Relaxed structures: CoV2O6

In CoV2O6, one V atom in 6 was replaced by Ti, Mo or Hf. All runs used one cell of 27 atoms, in which the atoms and the lattice relaxed.

Ti substituting for V in CoV2O6 (C2/m), 1 in 6, spin-polarized, relaxed in PBEsol (Quantum ESPRESSO) (doubtful):
27
Lattice="-1.2216 0 6.9532 4.8368 4.8456 0.988 -4.8368 4.8456 -0.988" pbc="T T T"
Co 0.024 3.241 0.056
Co 0.024 6.369 0.056
O -1.66 3.164 0.932
O -1.66 6.446 0.932
O 0.643 1.591 1.084
O 0.598 4.805 1.114
O 0.643 8.019 1.084
V -3.218 3.2 1.487
V -3.218 6.41 1.487
O 3.261 4.805 1.911
O -3.639 4.805 2.201
Ti 1.674 4.805 2.593
O 1.193 3.087 3.274
O 1.193 6.523 3.274
O -2.38 3.23 3.776
O -2.38 6.38 3.776
V -2.84 4.805 4.484
O 2.331 4.805 4.682
O -4.405 4.805 5.032
V 1.961 3.165 5.404
V 1.961 6.445 5.404
O -1.864 1.548 5.775
O -1.864 8.062 5.775
O -1.868 4.805 5.878
O 0.424 3.158 5.998
O 0.424 6.452 5.998
Co -1.241 9.651 6.924

Mo substituting for V in CoV2O6 (C2/m), 1 in 6, spin-polarized, relaxed in PBEsol (Quantum ESPRESSO) (doubtful):
27
Lattice="-1.3081 0 6.9098 4.833 4.9338 0.9207 -4.833 4.9338 -0.9207" pbc="T T T"
O -1.604 3.218 0.992
O -1.604 6.567 0.992
O 0.693 1.581 1.101
O 0.649 4.892 1.065
O 0.693 8.204 1.101
V -3.156 3.271 1.556
V -3.156 6.514 1.556
O 3.279 4.892 1.944
O -3.56 4.892 2.249
Mo 1.654 4.892 2.524
O 1.153 3.221 3.175
O 1.153 6.564 3.175
O -2.537 3.228 3.746
O -2.537 6.557 3.746
V -2.952 4.892 4.406
O 2.226 4.892 4.644
O -4.501 4.892 4.962
V 1.856 3.232 5.379
V 1.856 6.553 5.379
O -1.974 1.564 5.825
O -1.97 4.892 5.794
O -1.974 8.221 5.825
O 0.307 3.223 5.945
O 0.307 6.562 5.945
Co -6.087 4.892 5.963
Co -1.333 3.22 6.869
Co -1.333 6.564 6.869
